Relaxed structures: TiMoCo

In TiMoCo, one Co atom in 8 was replaced by Ni, Zn or Pt. All runs used one cell of 24 atoms, in which the atoms and the lattice relaxed.

Ni substituting for Co in TiMoCo (Ima2), 1 in 8, relaxed in PBEsol:
24
Lattice="4.7869 -5.8454 0 4.7888 5.847 0 -4.7879 -0.0008 5.8908" pbc="T T T"
Mo 3.574 -3.832 0.529
Mo 5.985 -1.996 0.541
Mo 3.591 1.998 0.541
Mo 6.001 3.834 0.529
Ni 0 0 1.465
Co 2.386 -0.004 1.47
Co 4.788 0.001 1.467
Co 7.19 0.006 1.47
Ti 3.59 -1.991 2.41
Ti 1.197 2 2.419
Ti 5.985 1.992 2.41
Ti 3.592 3.847 2.419
Mo 1.198 -0.933 3.496
Mo 5.984 -0.923 3.483
Mo -1.198 0.933 3.496
Mo 3.592 0.925 3.483
Co 0 -2.925 4.416
Co 2.393 -2.923 4.414
Co 0 2.925 4.416
Co 2.394 2.924 4.407
Ti 1.2 -4.908 5.346
Ti 3.587 -0.937 5.346
Ti -1.197 -0.926 5.356
Ti 1.197 0.926 5.356

Zn substituting for Co in TiMoCo (Ima2), 1 in 8, relaxed in PBEsol:
24
Lattice="4.773 -5.8434 0 4.8161 5.8787 0 -4.7945 -0.0176 5.9276" pbc="T T T"
Mo 3.526 -3.808 0.508
Mo 6.064 3.843 0.508
Mo 5.995 -1.988 0.553
Mo 3.594 2.024 0.553
Zn 0 0 1.476
Co 2.424 -0.009 1.482
Co 4.795 0.018 1.475
Co 7.165 0.044 1.482
Ti 3.609 -2.002 2.416
Ti 5.98 2.037 2.416
Ti 1.238 2.024 2.466
Ti 3.578 3.854 2.466
Mo 1.221 -0.955 3.536
Mo 5.965 -0.894 3.517
Mo 3.624 0.929 3.517
Mo -1.221 0.955 3.536
Co -0.01 -2.929 4.449
Co 2.386 -2.922 4.436
Co 0.01 2.929 4.449
Co 2.408 2.939 4.421
Ti 1.207 -4.885 5.356
Ti 3.566 -0.959 5.356
Ti -1.191 -0.923 5.376
Ti 1.191 0.923 5.376

Pt substituting for Co in TiMoCo (Ima2), 1 in 8, relaxed in PBEsol:
24
Lattice="4.8503 -5.898 0 4.8123 5.8668 0 -4.8313 0.0156 5.925" pbc="T T T"
Mo 3.578 -3.813 0.5
Mo 6.048 -2.016 0.547
Mo 3.615 1.985 0.547
Mo 6.085 3.781 0.5
Pt 0 0 1.474
Co 2.456 -0.015 1.479
Co 4.831 -0.016 1.484
Co 7.207 -0.016 1.479
Ti 3.632 -2.006 2.415
Ti 6.03 1.975 2.415
Ti 1.221 2.051 2.458
Ti 3.591 3.816 2.458
Mo 6.052 -0.944 3.496
Mo 3.611 0.913 3.496
Mo 1.27 -0.977 3.57
Mo -1.27 0.977 3.57
Co 0.009 -2.939 4.441
Co -0.009 2.939 4.441
Co 2.406 2.933 4.41
Co 2.425 -2.949 4.452
Ti 1.239 -4.919 5.337
Ti 3.611 -0.979 5.337
Ti -1.206 -0.916 5.396
Ti 1.206 0.916 5.396
